Relaxed structures: Cs2NaLiTe2

In Cs2NaLiTe2, one Te atom in 8 was replaced by Br or I. All runs used one cell of 24 atoms, in which the atoms and the lattice relaxed.

Cs2NaLiTe2 (P-4m2), relaxed in SOGGA (VASP):
{"group": "P-4m2", "cell": {"a": 5.132, "c": 8.281}, "sites": [["Cs", "2g", 0, 0.5, 0.3394], ["Li", "1b", 0.5, 0.5, 0], ["Na", "1a", 0, 0, 0], ["Te", "2g", 0, 0.5, 0.8087]]}

Br substituting for Te in Cs2NaLiTe2 (P-4m2), 1 in 8, relaxed in r2SCAN (our DFT code):
24
Lattice="0 10.2713 0 -10.6305 0 0 5.3153 -5.1356 8.5468" pbc="T T T"
Na 0 0.025 0.022
Na 0 5.111 0.022
Li -8.374 7.703 0.224
Li -2.257 7.703 0.224
Te -7.953 -0.06 1.548
Te -2.677 -0.06 1.548
Te -7.953 5.196 1.548
Te -2.677 5.196 1.548
Cs -5.315 2.568 2.827
Cs 0 2.568 2.843
Cs -5.315 7.703 3.007
Cs 0 7.703 3.127
Cs -2.692 0.008 5.628
Cs 2.692 0.008 5.628
Cs -2.692 5.127 5.628
Cs 2.692 5.127 5.628
Br 0 2.568 6.652
Te -5.315 -2.568 6.937
Te -5.315 2.568 6.945
Te 0 -2.568 7.001
Li -2.628 -2.568 8.538
Li 2.628 -2.568 8.538
Na 0 0.154 8.475
Na 0 4.982 8.475

Br substituting for Te in Cs2NaLiTe2 (P-4m2), 1 in 8, relaxed in PBEsol (our DFT code):
24
Lattice="0 10.1187 0 -10.4563 0 0 5.2281 -5.0593 8.4202" pbc="T T T"
Na 0 0.018 0.029
Na 0 5.041 0.029
Li -8.205 7.589 0.203
Li -2.251 7.589 0.203
Te -7.822 -0.053 1.568
Te -2.634 -0.053 1.568
Te -7.822 5.112 1.568
Te -2.634 5.112 1.568
Cs -5.228 2.53 2.773
Cs 0 2.53 2.797
Cs -5.228 7.589 2.965
Cs 0 7.589 3.064
Cs -2.651 -0.001 5.547
Cs 2.651 -0.001 5.547
Cs -2.651 5.06 5.547
Cs 2.651 5.06 5.547
Br 0 2.53 6.493
Te -5.228 -2.53 6.813
Te -5.228 2.53 6.804
Te 0 -2.53 6.88
Na 0 0.171 8.347
Na 0 4.888 8.347
Li -2.587 -2.53 8.418
Li 2.587 -2.53 8.418

Br substituting for Te in Cs2NaLiTe2 (P-4m2), 1 in 8, relaxed in SOGGA (VASP):
24
Lattice="0 10.0925 0 -10.4232 0 0 5.2116 -5.0462 8.3693" pbc="T T T"
Na 0 0.012 0.032
Li -7.793 2.523 0.001
Li -2.631 2.523 0.001
Na 0 5.035 0.032
Li -8.163 7.569 0.187
Li -2.26 7.569 0.187
Te -7.796 -0.051 1.562
Te -2.627 -0.051 1.562
Te -7.796 5.097 1.562
Te -2.627 5.097 1.562
Cs -5.212 2.523 2.756
Cs 0 2.523 2.777
Cs -5.212 7.569 2.953
Cs 0 7.569 3.035
Cs -2.642 -0.006 5.514
Cs 2.642 -0.006 5.514
Cs -2.642 5.052 5.514
Cs 2.642 5.052 5.514
Br 0 2.523 6.459
Te -5.212 -2.523 6.78
Te 0 -2.523 6.843
Te -5.212 2.523 6.754
Na 0 0.177 8.297
Na 0 4.869 8.297

Br substituting for Te in Cs2NaLiTe2 (P-4m2), 1 in 8, relaxed in HSE06 (our DFT code):
24
Lattice="0 10.2761 0 -10.6433 0 0 5.3217 -5.1381 8.471" pbc="T T T"
Na 0 0.025 0.016
Na 0 5.113 0.016
Li -8.413 7.707 0.235
Li -2.23 7.707 0.235
Te -7.967 -0.061 1.534
Te -2.677 -0.061 1.534
Te -7.967 5.199 1.534
Te -2.677 5.199 1.534
Cs -5.322 2.569 2.777
Cs 0 2.569 2.8
Cs -5.322 7.707 2.96
Cs 0 7.707 3.097
Cs -2.7 0.005 5.591
Cs 2.7 0.005 5.591
Cs -2.7 5.133 5.591
Cs 2.7 5.133 5.591
Br 0 2.569 6.619
Te -5.322 -2.569 6.864
Te 0 -2.569 6.933
Te -5.322 2.569 6.875
Na 0 0.131 8.409
Na 0 5.007 8.409
Li -2.636 -2.569 8.451
Li 2.636 -2.569 8.451

I substituting for Te in Cs2NaLiTe2 (P-4m2), 1 in 8, relaxed in r2SCAN (our DFT code):
24
Lattice="0 10.3874 0 -10.6328 0 0 5.3164 -5.1937 8.4655" pbc="T T T"
Na -5.316 0.018 0.027
Na 0 0.009 0.001
Na -5.316 5.175 0.027
Na 0 5.185 0.001
Li -8.349 7.791 0.193
Li -2.284 7.791 0.193
Te -7.967 -0.053 1.538
Te -2.665 -0.053 1.538
Te -7.967 5.247 1.538
Te -2.665 5.247 1.538
Cs 0 2.597 2.758
Cs -5.316 2.597 2.893
Cs -5.316 7.791 2.95
Cs 0 7.791 3.063
Cs -2.717 -0.037 5.54
Cs 2.717 -0.037 5.54
Cs -2.717 5.23 5.54
Cs 2.717 5.23 5.54
I 0 2.597 6.696
Te -5.316 -2.597 6.886
Te 0 -2.597 6.896
Te -5.316 2.597 6.871
Li -2.643 -2.597 8.445
Li 2.643 -2.597 8.445

I substituting for Te in Cs2NaLiTe2 (P-4m2), 1 in 8, relaxed in PBEsol (our DFT code):
24
Lattice="0 10.2466 0 -10.4693 0 0 5.2346 -5.1233 8.4257" pbc="T T T"
Na -5.235 0.012 0.021
Na 0 0.004 0.008
Na -5.235 5.111 0.021
Na 0 5.119 0.008
Li -8.175 7.685 0.168
Li -2.294 7.685 0.168
Te -7.842 -0.045 1.568
Te -2.627 -0.045 1.568
Te -7.842 5.169 1.568
Te -2.627 5.169 1.568
Cs 0 2.562 2.726
Cs -5.235 2.562 2.862
Cs -5.235 7.685 2.913
Cs 0 7.685 3.009
Cs -2.682 -0.044 5.536
Cs 2.682 -0.044 5.536
Cs -2.682 5.167 5.536
Cs 2.682 5.167 5.536
I 0 2.562 6.633
Te -5.235 -2.562 6.834
Te 0 -2.562 6.827
Te -5.235 2.562 6.812
Li -2.603 -2.562 8.415
Li 2.603 -2.562 8.415

I substituting for Te in Cs2NaLiTe2 (P-4m2), 1 in 8, relaxed in SOGGA (VASP):
24
Lattice="0 10.2108 0 -10.4199 0 0 5.2099 -5.1054 8.2817" pbc="T T T"
Na -5.21 0.026 0.031
Na 0 0 0.002
Na -5.21 5.079 0.031
Na 0 5.105 0.002
Li -8.121 7.658 0.148
Li -2.299 7.658 0.148
Te -7.808 -0.041 1.545
Te -2.612 -0.041 1.545
Te -7.808 5.146 1.545
Te -2.612 5.146 1.545
Cs 0 2.553 2.703
Cs -5.21 2.553 2.83
Cs -5.21 7.658 2.882
Cs 0 7.658 2.946
Cs -2.659 -0.043 5.43
Cs 2.659 -0.043 5.43
Cs -2.659 5.149 5.43
Cs 2.659 5.149 5.43
I 0 2.553 6.569
Te -5.21 -2.553 6.713
Te 0 -2.553 6.702
Te -5.21 2.553 6.679
Li -2.593 -2.553 8.266
Li 2.593 -2.553 8.266

I substituting for Te in Cs2NaLiTe2 (P-4m2), 1 in 8, relaxed in HSE06 (our DFT code):
24
Lattice="0 10.4034 0 -10.6481 0 0 5.324 -5.2017 8.5059" pbc="T T T"
Na -5.324 0.013 0.018
Na 0 0.007 0.003
Na -5.324 5.189 0.018
Na 0 5.195 0.003
Li -8.38 7.803 0.202
Li -2.268 7.803 0.202
Te -7.979 -0.058 1.544
Te -2.669 -0.058 1.544
Te -7.979 5.26 1.544
Te -2.669 5.26 1.544
Cs 0 2.601 2.74
Cs -5.324 2.601 2.862
Cs -5.324 7.803 2.929
Cs 0 7.803 3.066
Cs -2.729 -0.037 5.605
Cs 2.729 -0.037 5.605
Cs -2.729 5.239 5.605
Cs 2.729 5.239 5.605
I 0 2.601 6.69
Te -5.324 -2.601 6.922
Te 0 -2.601 6.929
Te -5.324 2.601 6.906
Li -2.647 -2.601 8.487
Li 2.647 -2.601 8.487
